Orthorhombic La2Pt3AuSn4 from first principles

La2Pt3AuSn4 was derived from La2Pt3AuSi4 (Amm2; itself made from LaPt2Si2 by substitution) by replacing Si by Sn.

Structure relaxed by PBEsol in a DFT program. Relaxed separately: the machine-learned potential PET-OMat-S.

Computing times, on virtual CPUs of a shared Intel Xeon (Granite Rapids) server
Method | k-points | One run
PBEsol | 6×6×5 | 5.2 min on 1 CPU
PET-OMat-S | n/a | under 1 s on 1 CPU
One run is the wall time to compute the 10-atom cell from scratch, at fixed geometry with those k-points, plus any analysis of its bands, orbitals and charges, which differs between methods.

The density of states is a broadened average over interpolated bands, and can be 20% or more from the value at the Fermi level itself.

The crystal is orthorhombic, Amm2 (No. 38), with a = 6.444 Å, b = 6.428 Å, c = 10.982 Å. Its sites are Sn 8f (0.254, 0.251, 0.2518); La 2a (0, 0, 0.0041), 2b (1/2, 0, 0.5016); Pt 2a (0, 0, 0.3709), 2b (1/2, 0, 0.1230), 2b (1/2, 0, 0.8826); Au 2a (0, 0, 0.6106).

At 0 K, PET-OMat-S finds no imaginary vibration in a supercell of 80 atoms.

Method | Formation energy (eV/atom) | Volume per atom (Å³) | Bulk modulus (GPa) | Density of states within 0.4 eV of E_F (states/eV per atom)
PBEsol | −0.785 | 22.74 | n/a | 0.50
PET-OMat-S | −0.770 | 23.82 | 93 | n/a

It has no band gap in PBEsol.